Relaxed structures: SnO2

In SnO2, one Sn atom in 8 was replaced by Co or Ni. All runs used one cell of 24 atoms, in which the atoms and the lattice relaxed.

SnO2 (P42/mnm), relaxed in PBEsol+U (SIESTA):
{"group": "P4_2/mnm", "cell": {"a": 4.806, "c": 3.265}, "sites": [["O", "4g", 0.1928, 0.1928, 0.5], ["Sn", "2a", 0, 0, 0]]}

Co substituting for Sn in SnO2 (P42/mnm), 1 in 8, spin-polarized, relaxed in r2SCAN (VASP):
{"group": "Immm", "cell": {"a": 6.656, "b": 6.668, "c": 12.686}, "sites": [["Co", "2a", 0, 0, 0], ["O", "4e", 0.2078, 0.5, 0.5], ["O", "4f", 0.197, 0.5, 0], ["O", "8l", 0, 0.1862, 0.1151], ["O", "8l", 0, 0.1945, 0.3733], ["O", "8m", 0.1931, 0.5, 0.2485], ["Sn", "2c", 0, 0, 0.5], ["Sn", "4i", 0, 0, 0.245], ["Sn", "4j", 0, 0.5, 0.1225], ["Sn", "4j", 0, 0.5, 0.3758]]}

Co substituting for Sn in SnO2 (P42/mnm), 1 in 8, spin-polarized, relaxed in PBEsol (VASP):
{"group": "Immm", "cell": {"a": 6.659, "b": 6.668, "c": 12.719}, "sites": [["Co", "2a", 0, 0, 0], ["O", "4e", 0.209, 0.5, 0.5], ["O", "4f", 0.1967, 0.5, 0], ["O", "8l", 0, 0.1851, 0.114], ["O", "8l", 0, 0.1941, 0.3732], ["O", "8m", 0.1927, 0.5, 0.2485], ["Sn", "2c", 0, 0, 0.5], ["Sn", "4i", 0, 0, 0.2445], ["Sn", "4j", 0, 0.5, 0.1225], ["Sn", "4j", 0, 0.5, 0.3761]]}

Co substituting for Sn in SnO2 (P42/mnm), 1 in 8, spin-polarized, relaxed in PBEsol+U (SIESTA) (doubtful):
{"group": "Immm", "cell": {"a": 6.752, "b": 6.793, "c": 12.809}, "sites": [["Co", "2a", 0, 0, 0], ["O", "4g", 0, 0.2998, 0], ["O", "4h", 0, 0.3044, 0.5], ["O", "8l", 0, 0.308, 0.2508], ["O", "8m", 0.1838, 0, 0.1131], ["O", "8m", 0.1923, 0, 0.3724], ["Sn", "2c", 0, 0, 0.5], ["Sn", "4i", 0, 0, 0.245], ["Sn", "4j", 0, 0.5, 0.1223], ["Sn", "4j", 0, 0.5, 0.3768]]}

Ni substituting for Sn in SnO2 (P42/mnm), 1 in 8, relaxed in r2SCAN (VASP):
{"group": "Immm", "cell": {"a": 6.658, "b": 6.672, "c": 12.675}, "sites": [["Ni", "2a", 0, 0, 0], ["O", "4e", 0.206, 0.5, 0.5], ["O", "4f", 0.1971, 0.5, 0], ["O", "8l", 0, 0.1864, 0.115], ["O", "8l", 0, 0.1943, 0.3729], ["O", "8m", 0.193, 0.5, 0.2483], ["Sn", "2c", 0, 0, 0.5], ["Sn", "4i", 0, 0, 0.2449], ["Sn", "4j", 0, 0.5, 0.1223], ["Sn", "4j", 0, 0.5, 0.3758]]}

Ni substituting for Sn in SnO2 (P42/mnm), 1 in 8, relaxed in PBEsol (VASP):
{"group": "Immm", "cell": {"a": 6.665, "b": 6.674, "c": 12.712}, "sites": [["Ni", "2a", 0, 0, 0], ["O", "4e", 0.2063, 0.5, 0.5], ["O", "4f", 0.1968, 0.5, 0], ["O", "8l", 0, 0.1855, 0.1145], ["O", "8l", 0, 0.1938, 0.3728], ["O", "8m", 0.1925, 0.5, 0.2483], ["Sn", "2c", 0, 0, 0.5], ["Sn", "4i", 0, 0, 0.2446], ["Sn", "4j", 0, 0.5, 0.1223], ["Sn", "4j", 0, 0.5, 0.376]]}

Ni substituting for Sn in SnO2 (P42/mnm), 1 in 8, relaxed in PBEsol+U (SIESTA):
{"group": "Immm", "cell": {"a": 6.703, "b": 6.712, "c": 12.88}, "sites": [["Ni", "2a", 0, 0, 0], ["O", "4e", 0.2073, 0.5, 0.5], ["O", "4f", 0.196, 0.5, 0], ["O", "8l", 0, 0.1842, 0.1132], ["O", "8l", 0, 0.1927, 0.3725], ["O", "8m", 0.1916, 0.5, 0.2485], ["Sn", "2c", 0, 0, 0.5], ["Sn", "4i", 0, 0, 0.2437], ["Sn", "4j", 0, 0.5, 0.1225], ["Sn", "4j", 0, 0.5, 0.3765]]}
